Ca3FeGe2O8 (C2/c)

The starting structure is that of Ca3MgSi2O8 (C2/c), with Mg replaced by Fe, and Si replaced by Ge.

Method
VASP relaxed the atoms and the lattice in PBE+U, with PBE PAW potentials (O, Ca_pv, Fe_pv, Ge_d), a 520 eV cutoff, Gaussian smearing of 0.05 eV, U = 5.3 eV on Fe d and 5×5×2 k-points along the computed cell's own vectors. r2SCAN was run once at that geometry, with no U, from the same starting spins. The spins are collinear and spin–orbit coupling is left out, so no moment has an orbital part. An atom's moment is the part within a sphere round it, so the atoms' moments needn't add up to the cell's. In a test, such moments on V to Ni lay typically 0.2 to 0.4 μB from measured ordered moments. In a test, a search of spin orders like the one below ended with antiparallel spins for three in four known antiferromagnets, and with parallel ones for seven in eight ferromagnets.

Computing times, on virtual CPUs of a shared Intel Xeon server
Method | k-points | Work | Runs | Total CPU time
PBE+U (VASP) | 5×5×2 | 1 cell of 28 atoms, relaxed | 8 | 7.5 h
r2SCAN (VASP) | 5×5×2 | 1 cell of 28 atoms, fixed geometry | 1 | 1.8 h
A total includes any relaxation, mostly from another method's geometry, and further runs for band edges, spin states, other properties or references, whose cells and meshes can differ.

The PBE+U formation energy is against the pure elements, each relaxed by the same method but with no U on Fe. It includes the fitted corrections of Wang et al. (2021) that the Materials Project uses: −0.687 eV for each O and −2.256 eV for each Fe. In a test on known compounds, such values lay typically 0.05 eV per atom from measured enthalpies, and over 0.18 in one case of ten. It doesn't show whether the crystal is stable against other compounds.

Structure
The crystal is monoclinic (C2/c). Its 28-atom cell in fractional coordinates:
a, b, c = 5.69, 5.69, 13.512 Å; α, β, γ = 89.6°, 89.6°, 57.67°
O 0.8419 0.2641 0.3665
O 0.7359 0.1581 0.1335
O 0.1581 0.7359 0.6335
O 0.2641 0.8419 0.8665
O 0.7907 0.7932 0.4355
O 0.2068 0.2093 0.0645
O 0.2093 0.2068 0.5645
O 0.7932 0.7907 0.9355
O 0.3444 0.7313 0.4199
O 0.2687 0.6556 0.0801
O 0.6556 0.2687 0.5801
O 0.7313 0.3444 0.9199
O 0.5577 0.7872 0.2397
O 0.2128 0.4423 0.2603
O 0.4423 0.2128 0.7603
O 0.7872 0.5577 0.7397
Ca 0.7067 0.6076 0.0857
Ca 0.3924 0.2933 0.4143
Ca 0.2933 0.3924 0.9143
Ca 0.6076 0.7067 0.5857
Ca 0.0849 0.9151 0.25
Ca 0.9151 0.0849 0.75
Fe 0 0 0.5
Fe 0 0 0
Ge 0.6695 0.6307 0.3565
Ge 0.3693 0.3305 0.1435
Ge 0.3305 0.3693 0.6435
Ge 0.6307 0.6695 0.8565

Spin moments in μB, in the same order of atoms:
PBE+U: 0.02 0.02 0.02 0.02 0.01 0.01 0.01 0.01 0.03 0.03 0.03 0.03 0.01 0.01 0.01 0.01 0.00 0.00 0.00 0.00 0.00 0.00 3.74 3.74 0.02 0.02 0.02 0.02
r2SCAN: 0.04 0.04 0.04 0.04 0.02 0.02 0.02 0.02 0.05 0.05 0.05 0.05 0.01 0.01 0.01 0.01 0.00 0.00 0.00 0.00 0.00 0.00 3.62 3.62 0.02 0.02 0.02 0.02

Results
Property | Method and value
Net spin moment of the 28-atom cell | PBE+U gives 8.00 μB, r2SCAN gives 8.00 μB
Formation energy | PBE+U gives −2.642 eV/atom
Volume | PBE+U gives 13.20 Å³ per atom

In PBE+U the state given has parallel spins, and a gap at the computed k-points. Its spins started with sizes of 5 μB on Fe. The crystal was first relaxed from a start with parallel spins, and one other pattern of signs was then tried at that geometry. The first state is the one given. The other had antiparallel spins that cancel, and lay within 1 meV per atom of Fe of it, above or below. So small a difference leaves the true order open. The relaxation kept the symmetry of the atoms and their starting spins. Any distortions of under 0.02 Å were then averaged out.